Relaxed structures: PbSn3O8

Films of PbSn3O8 with (010) faces were cut to different thicknesses. Each has the bulk's composition, and bare surfaces. Indices refer to the conventional cell of the ordered crystal (Cmmm). On the tetragonal axes of the simpler crystal in which Sn and Pb aren't told apart, (010) is of the type {110}. The in-plane lattice was held at the bulk's, and all atoms relaxed.

The (010) surface of PbSn3O8 (Cmmm), 3.4 Å film, relaxed in PBEsol (Quantum ESPRESSO):
12
Lattice="6.5208 0 0 0 6.81 0 0 0 15.6542" pbc="T T F"
O 3.26 0 6.532
O 0 0 6.588
Sn 1.659 0 7.827
Sn 4.862 0 7.827
O 1.771 2.107 7.827
O 4.75 2.107 7.827
Pb 0 3.405 7.827
Sn 3.26 3.405 7.827
O 1.771 4.703 7.827
O 4.75 4.703 7.827
O 0 0 9.066
O 3.26 0 9.122

The (010) surface of PbSn3O8 (Cmmm), 6.8 Å film, relaxed in PBEsol (Quantum ESPRESSO):
24
Lattice="6.5208 0 0 0 6.81 0 0 0 19.0722" pbc="T T F"
O 3.26 0 6.326
O 0 0 6.353
Sn 1.644 0 7.489
Sn 4.877 0 7.489
O 1.708 2.11 7.692
O 4.813 2.11 7.692
O 1.708 4.7 7.692
O 4.813 4.7 7.692
Pb 0 3.405 8.056
Sn 3.26 3.405 8.109
O 0 0 8.921
O 3.26 0 8.975
O 3.26 3.405 10.098
O 0 3.405 10.151
Pb 0 0 11.016
Sn 3.26 0 10.963
O 1.708 1.295 11.38
O 4.813 1.295 11.38
O 1.708 5.515 11.38
O 4.813 5.515 11.38
Sn 1.644 3.405 11.583
Sn 4.877 3.405 11.583
O 0 3.405 12.719
O 3.26 3.405 12.746

The (010) surface of PbSn3O8 (Cmmm), 10.3 Å film, relaxed in PBEsol (Quantum ESPRESSO):
36
Lattice="6.5208 0 0 0 6.81 0 0 0 22.4902" pbc="T T F"
O 0 0 6.542
O 3.26 0 6.504
O 1.708 2.117 7.618
O 4.812 2.117 7.618
O 1.708 4.693 7.618
O 4.812 4.693 7.618
Sn 1.647 0 7.697
Sn 4.874 0 7.697
Pb 0 3.405 7.837
Sn 3.26 3.405 7.943
O 0 0 9.102
O 3.26 0 9.151
O 3.26 3.405 9.937
O 0 3.405 9.959
Pb 0 0 11.245
Sn 3.26 0 11.245
O 1.702 1.373 11.245
O 4.819 1.373 11.245
Sn 1.636 3.405 11.245
Sn 4.885 3.405 11.245
O 1.702 5.437 11.245
O 4.819 5.437 11.245
O 0 3.405 12.532
O 3.26 3.405 12.554
O 3.26 0 13.339
O 0 0 13.388
Sn 3.26 3.405 14.547
Pb 0 3.405 14.654
Sn 1.647 0 14.793
Sn 4.874 0 14.793
O 1.708 2.117 14.872
O 4.812 2.117 14.872
O 1.708 4.693 14.872
O 4.812 4.693 14.872
O 0 0 15.948
O 3.26 0 15.986
